Relaxed structures: NbWS2Se2

One point defect at a time was put into NbWS2Se2: S-on-Se antisite (next to 3 W); W vacancy; Nb-on-W antisite. The perfect cell has 24 atoms. Its lattice was held, and the atoms relaxed.

A neutral S-on-Se antisite (next to 3 W) in NbWS2Se2 (P3m1), 24-atom cell, relaxed in PBE+D3(BJ) (VASP):
{"group": "P3m1", "cell": {"a": 6.57, "c": 12.35}, "sites": [["Nb", "1a", 0, 0, 0.7392], ["Nb", "3d", 0.001, 0.5005, 0.7395], ["S", "1a", 0, 0, 0.1347], ["S", "1a", 0, 0, 0.3835], ["S", "1c", "2/3", "1/3", 0.6148], ["S", "3d", 0.0006, 0.5003, 0.3807], ["S", "3d", 0.1666, 0.3333, 0.6143], ["Se", "1c", "2/3", "1/3", 0.881], ["Se", "3d", 0, 0.5, 0.1213], ["Se", "3d", 0.1663, 0.3327, 0.8817], ["W", "1c", "2/3", "1/3", 0.2588], ["W", "3d", 0.1649, 0.3298, 0.2586]]}

A neutral Nb-on-W antisite in NbWS2Se2 (P3m1), 24-atom cell, relaxed in PBE+D3(BJ) (VASP):
{"group": "P3m1", "cell": {"a": 6.57, "c": 12.35}, "sites": [["Nb", "1a", 0, 0, 0.2618], ["Nb", "1b", "1/3", "2/3", 0.7384], ["Nb", "3d", 0.3338, 0.1669, 0.7386], ["S", "1a", 0, 0, 0.6142], ["S", "1b", "1/3", "2/3", 0.3818], ["S", "3d", 0.0003, 0.5001, 0.6134], ["S", "3d", 0.3396, 0.1698, 0.3839], ["Se", "1a", 0, 0, 0.8806], ["Se", "1b", "1/3", "2/3", 0.1241], ["Se", "3d", 0.0002, 0.5001, 0.8808], ["Se", "3d", 0.3366, 0.1683, 0.1223], ["W", "3d", 0.501, 0.002, 0.2608]]}
